Relaxed structures: Y2SnTe4

Hydrostatic pressure was applied to Y2SnTe4. The atoms and the lattice relaxed at each pressure.

Y2SnTe4 (Cm), relaxed in PBEsol (VASP):
{"group": "Cm", "cell": {"a": 15.539, "b": 4.336, "c": 7.836, "beta": 117.69}, "sites": [["Sn", "2a", 0.2677, 0, 0.2995], ["Te", "2a", 0.1121, 0, 0.448], ["Te", "2a", 0.1243, 0.5, 0.9477], ["Te", "2a", 0.3658, 0, 0.0092], ["Te", "2a", 0.3848, 0.5, 0.5672], ["Y", "2a", 0.0097, 0, 0.0118], ["Y", "2a", 0.2358, 0.5, 0.7165]]}

Y2SnTe4 (Cm), relaxed in r2SCAN (VASP):
{"group": "Cm", "cell": {"a": 15.941, "b": 4.405, "c": 7.937, "beta": 117.48}, "sites": [["Sn", "2a", 0.2296, 0.5, 0.6963], ["Te", "2a", 0.1195, 0, 0.4321], ["Te", "2a", 0.1334, 0.5, 0.9939], ["Te", "2a", 0.3757, 0, 0.0473], ["Te", "2a", 0.3832, 0.5, 0.5547], ["Y", "2a", 0.2662, 0, 0.2815], ["Y", "2a", 0.4922, 0.5, 0.9942]]}

Y2SnTe4 (Cm), at 0.5 GPa, relaxed in HSE06 (VASP):
{"group": "Cm", "cell": {"a": 15.782, "b": 4.37, "c": 7.9, "beta": 117.43}, "sites": [["Sn", "2a", 0.2703, 0, 0.3037], ["Te", "2a", 0.1155, 0, 0.4446], ["Te", "2a", 0.1255, 0.5, 0.9546], ["Te", "2a", 0.3658, 0, 0.0056], ["Te", "2a", 0.3817, 0.5, 0.5689], ["Y", "2a", 0.0076, 0, 0.0057], ["Y", "2a", 0.2337, 0.5, 0.7167]]}

Y2SnTe4 (started in Cm), at 0.5 GPa, relaxed in PBEsol (VASP):
7
Lattice="-0.0001 4.3203 0.0001 3.3373 -0.0002 -7.0483 -7.7109 -2.16 0.3243" pbc="T T T"
Te 1.246 2.16 -6.577
Y -1.256 2.16 -4.894
Te -4.066 2.159 -3.738
Te -0.202 0 -3.098
Sn -3.119 -0.001 -1.933
Y -0.117 0.001 -0.09
Te -5.606 0 0.158

Y2SnTe4 (Cm), at 0.5 GPa, relaxed in r2SCAN (VASP):
{"group": "Cm", "cell": {"a": 15.841, "b": 4.389, "c": 7.898, "beta": 117.47}, "sites": [["Sn", "2a", 0.27, 0, 0.3025], ["Te", "2a", 0.1155, 0, 0.4463], ["Te", "2a", 0.1243, 0.5, 0.9515], ["Te", "2a", 0.3666, 0, 0.0076], ["Te", "2a", 0.3816, 0.5, 0.5669], ["Y", "2a", 0.0083, 0, 0.0072], ["Y", "2a", 0.2341, 0.5, 0.718]]}

Y2SnTe4 (started in Cm), at 1 GPa, relaxed in HSE06 (VASP):
7
Lattice="0.0003 4.3553 -0.0004 3.3598 0.0009 -7.1065 -7.8381 -2.1783 0.2915" pbc="T T T"
Te 1.238 2.178 -6.699
Y -1.262 2.178 -4.955
Te -4.092 2.178 -3.813
Te -0.291 0 -3.101
Sn -3.212 0.001 -1.994
Y -0.103 0 -0.046
Te -5.711 -0.001 0.162

Y2SnTe4 (started in Cm), at 1 GPa, relaxed in PBEsol (VASP):
7
Lattice="-0.0001 4.3038 0.0002 3.3248 -0.0003 -7.0158 -7.6655 -2.1517 0.3306" pbc="T T T"
Te 1.246 2.152 -6.521
Y -1.256 2.152 -4.866
Te -4.06 2.151 -3.704
Te -0.17 0 -3.095
Sn -3.089 -0.001 -1.915
Y -0.124 0.001 -0.102
Te -5.571 0.001 0.148

Y2SnTe4 (started in Cm), at 1 GPa, relaxed in r2SCAN (VASP):
7
Lattice="0.0001 4.3742 -0.0001 3.3705 0.0004 -7.1015 -7.869 -2.1874 0.2883" pbc="T T T"
Te 1.25 2.187 -6.675
Y -1.27 2.187 -4.961
Te -4.112 2.187 -3.798
Te -0.289 0 -3.111
Sn -3.225 0 -1.985
Y -0.109 0 -0.056
Te -5.74 0 0.147

Y2SnTe4 (started in Cm), at 1.5 GPa, relaxed in HSE06 (VASP):
7
Lattice="0.0003 4.3407 -0.0003 3.344 0.0008 -7.0739 -7.7935 -2.1709 0.2939" pbc="T T T"
Te 1.232 2.171 -6.654
Y -1.261 2.17 -4.928
Te -4.086 2.17 -3.784
Te -0.263 0 -3.095
Sn -3.187 0 -1.977
Y -0.107 0 -0.056
Te -5.675 -0.001 0.153

Y2SnTe4 (started in Cm), at 1.5 GPa, relaxed in PBEsol (VASP):
7
Lattice="-0.0001 4.2872 0.0002 3.3144 -0.0004 -6.9852 -7.6252 -2.1434 0.337" pbc="T T T"
Te 1.247 2.143 -6.468
Y -1.256 2.144 -4.839
Te -4.054 2.143 -3.673
Te -0.141 0 -3.091
Sn -3.06 -0.001 -1.899
Y -0.13 0.001 -0.113
Te -5.539 0.001 0.139

Y2SnTe4 (started in Cm), at 1.5 GPa, relaxed in r2SCAN (VASP):
7
Lattice="0.0002 4.3599 -0.0002 3.3559 0.0004 -7.0713 -7.8259 -2.1803 0.2914" pbc="T T T"
Te 1.245 2.18 -6.634
Y -1.268 2.18 -4.936
Te -4.105 2.18 -3.771
Te -0.263 0 -3.105
Sn -3.201 0.001 -1.968
Y -0.113 0 -0.064
Te -5.705 -0.001 0.139

Y2SnTe4 (started in Cm), at 2 GPa, relaxed in HSE06 (VASP):
7
Lattice="0.0009 4.3267 -0.0005 3.3327 0.0016 -7.0453 -7.7534 -2.1651 0.2994" pbc="T T T"
Te 1.231 2.165 -6.609
Y -1.258 2.163 -4.903
Te -4.078 2.163 -3.756
Te -0.236 0 -3.09
Sn -3.163 0 -1.96
Y -0.112 0 -0.066
Te -5.643 -0.002 0.145

Y2SnTe4 (started in Cm), at 2 GPa, relaxed in PBEsol (VASP):
7
Lattice="-0.0003 4.2705 0.0003 3.3054 -0.0007 -6.9563 -7.5898 -2.1348 0.3425" pbc="T T T"
Te 1.248 2.135 -6.418
Y -1.256 2.136 -4.815
Te -4.05 2.134 -3.644
Te -0.116 0 -3.087
Sn -3.034 -0.001 -1.883
Y -0.135 0.001 -0.123
Te -5.511 0.001 0.13

Y2SnTe4 (started in Cm), at 2 GPa, relaxed in r2SCAN (VASP):
7
Lattice="0.0005 4.3455 -0.0004 3.343 0.001 -7.0432 -7.7854 -2.1736 0.2954" pbc="T T T"
Te 1.241 2.174 -6.594
Y -1.266 2.172 -4.912
Te -4.097 2.173 -3.745
Te -0.238 0 -3.1
Sn -3.177 0.001 -1.952
Y -0.117 0 -0.073
Te -5.672 -0.001 0.132
